Crystal record: MgZrTiO5 (Cmc21)

This crystal was modelled from MgTi2O5 (Cmcm) by replacing 50% of the Ti by Zr in an ordered pattern.

Method
Structure relaxed by HSE06 in our DFT code. Relaxed separately: r2SCAN (our DFT code) and the machine-learned potential SevenNet-0+D3(BJ).

Computing times, on virtual CPUs of a shared AMD EPYC server
Method | k-points | One run
HSE06 (our DFT code) | 5×5×2 | 89 s on 2 CPUs
r2SCAN (our DFT code) | 7×7×2 | 1.7 min on 1 CPU
mBEEF (VASP) | 7×7×2 | not given
r2SCAN+D3(BJ)-ATM (our DFT code) | 7×7×2 | 2.2 min on 2 CPUs
DD-r2SCANH (our DFT code) | 4×4×1 | 1.9 min on 1 CPU
SevenNet-0+D3(BJ) | n/a | under 1 s on 1 CPU
PBEsol+DMFT (w2dynamics) | 10×10×4 | not given
One run is the wall time to compute the 16-atom cell from scratch, at fixed geometry with those k-points, plus any analysis of its bands, orbitals and charges, which differs between methods. One run of DD-r2SCANH (our DFT code) leaves out the run for its permittivity. Semilocal runs correct the energies, forces and stresses of HSE06 (our DFT code) for a coarse k-mesh, and a single run's time leaves them out. DMFT's k-points and times are for primitive cells, which can have fewer atoms, and one run covers its bands and all the iterations of its loop.

The HSE06 k-mesh is coarse, which can put its gap about 0.05 eV off.

Structure
The crystal is orthorhombic (Cmc21). Its primitive cell in POSCAR format:
MgZrTiO5
1.0
1.9311 -5.017 0
1.9311 5.017 0
0 0 10.1781
O Mg Ti Zr
10 2 2 2
Direct
0.2254 0.7746 0.2434
0.7746 0.2254 0.7434
0.9662 0.0338 0.1177
0.0601 0.9399 0.8923
0.0338 0.9662 0.6177
0.9399 0.0601 0.3923
0.6912 0.3088 0.0672
0.3097 0.6903 0.9377
0.3088 0.6912 0.5672
0.6903 0.3097 0.4377
0.8099 0.1901 0.245
0.1901 0.8099 0.745
0.8627 0.1373 0.5667
0.1373 0.8627 0.0667
0.1328 0.8672 0.4302
0.8672 0.1328 0.9302

Properties
Property | HSE06 | r2SCAN | SevenNet-0+D3(BJ)
Band gap (eV) | 5.07 | 3.74 | n/a
Formation energy (eV/atom) | −3.248 | −3.374 | −3.127
Volume per atom (Å³) | 12.33 | 12.40 | 12.58
Bulk modulus (GPa) | n/a | n/a | 150
Shear modulus (GPa) | n/a | n/a | 57

In HSE06 the gap is indirect. The force field rigid-ion Morse disagrees on the shear modulus, giving 74 GPa. Dynamical mean-field theory (PBEsol+DMFT in w2dynamics; U = 4.6 eV and J = 0.57 eV on Ti d; a static U of 8 eV on O p) describes the paramagnet at 600 K. Such results depend on U and J, and a gap is typically 0.6 eV off. The paramagnet is an insulator, whose states are 1% Ti d just below the gap and 87% just above. It has a gap of about 4.5 eV and no large unscreened d moment.

Stability
At 0 K, HSE06 finds no imaginary vibration at the zone centre. Its HSE06 energy of mixing from MgTi2O5 and MgZr2O5 in the Cmcm structure is +15 meV/atom.